Relaxed structures: Pb5S3Te2

Films of Pb5S3Te2 with (11-20) faces were cut to different thicknesses. Each has the bulk's composition, and bare surfaces. Indices refer to the conventional cell of the ordered crystal (R-3m). On the cubic axes of the simpler crystal in which S and Te aren't told apart, (11-20) is of the type {110}. The in-plane lattice was held at the bulk's, and all atoms relaxed.

The (11-20) surface of Pb5S3Te2 (R-3m), 4.3 Å film, relaxed in PBEsol (Quantum ESPRESSO):
20
Lattice="17.7941 -0.0013 0 -1.0485 7.4095 0 0 0 15.162" pbc="T T F"
Te 1.447 1.77 6.326
Te 4.925 4.618 6.326
Pb 14.084 1.073 6.542
Pb 10.082 5.314 6.542
Pb 7.105 2.178 6.658
Pb 17.06 4.208 6.658
Pb 2.662 6.899 6.843
S 9.133 0.067 6.95
S 15.033 6.319 6.95
S 12.083 3.193 6.984
S 15.557 2.615 8.212
S 8.609 3.772 8.212
S 11.559 6.898 8.178
Pb 3.186 3.194 8.319
Pb 17.585 0.503 8.504
Pb 6.581 5.883 8.504
Pb 10.606 1.609 8.62
Pb 13.56 4.777 8.62
Te 5.449 0.913 8.836
Te 0.922 5.475 8.836

The (11-20) surface of Pb5S3Te2 (R-3m), 6.5 Å film, relaxed in PBEsol (Quantum ESPRESSO):
30
Lattice="17.7941 -0.0013 0 -1.0485 7.4095 0 0 0 17.3241" pbc="T T F"
Te 1.551 1.726 6.38
Te 4.82 4.662 6.38
Pb 2.662 6.899 6.511
Pb 7.358 2.297 6.585
Pb 16.808 4.089 6.585
S 9.008 0.252 6.705
Pb 13.921 1.206 6.718
S 12.083 3.193 6.659
Pb 10.245 5.18 6.718
S 15.158 6.135 6.705
Pb 17.701 0.366 8.662
Te 5.464 0.975 8.662
Pb 10.498 1.549 8.662
S 15.45 2.466 8.662
Pb 3.186 3.194 8.662
S 8.716 3.92 8.662
Pb 13.668 4.837 8.662
Te 0.908 5.412 8.662
Pb 6.465 6.02 8.662
S 11.559 6.898 8.662
S 9.008 0.252 10.619
Pb 13.921 1.206 10.606
Pb 10.245 5.18 10.606
S 15.158 6.135 10.619
Pb 7.358 2.297 10.739
S 12.083 3.193 10.665
Pb 16.808 4.089 10.739
Pb 2.662 6.899 10.813
Te 1.551 1.726 10.944
Te 4.82 4.662 10.944

The (11-20) surface of Pb5S3Te2 (R-3m), 8.6 Å film, relaxed in PBEsol (Quantum ESPRESSO):
40
Lattice="17.7941 -0.0013 0 -1.0485 7.4095 0 0 0 19.4861" pbc="T T F"
Te 1.389 1.722 6.18
Te 4.982 4.666 6.18
Pb 2.662 6.899 6.512
Pb 7.216 2.301 6.621
Pb 16.949 4.086 6.621
Pb 14.067 1.049 6.658
Pb 10.098 5.337 6.658
S 9.197 0.19 6.769
S 14.969 6.197 6.769
S 12.083 3.193 6.877
Pb 3.186 3.194 8.162
Pb 17.58 0.347 8.376
S 15.583 2.541 8.397
S 8.583 3.846 8.397
Pb 6.586 6.04 8.376
S 11.559 6.898 8.365
Te 5.37 0.895 8.6
Pb 10.595 1.665 8.6
Pb 13.57 4.722 8.6
Te 1.001 5.493 8.6
Pb 14.095 1.017 10.886
Te 1.526 1.788 10.886
Te 4.846 4.599 10.886
Pb 10.071 5.37 10.886
S 9.107 0.141 11.089
Pb 7.11 2.335 11.11
S 12.083 3.193 11.121
Pb 17.056 4.051 11.11
S 15.059 6.245 11.089
Pb 2.662 6.899 11.324
S 11.559 6.898 12.609
S 15.493 2.492 12.717
S 8.673 3.894 12.717
Pb 10.623 1.633 12.828
Pb 13.543 4.754 12.828
Pb 17.474 0.381 12.865
Pb 6.692 6.005 12.865
Pb 3.186 3.194 12.974
Te 5.507 0.961 13.306
Te 0.865 5.427 13.306
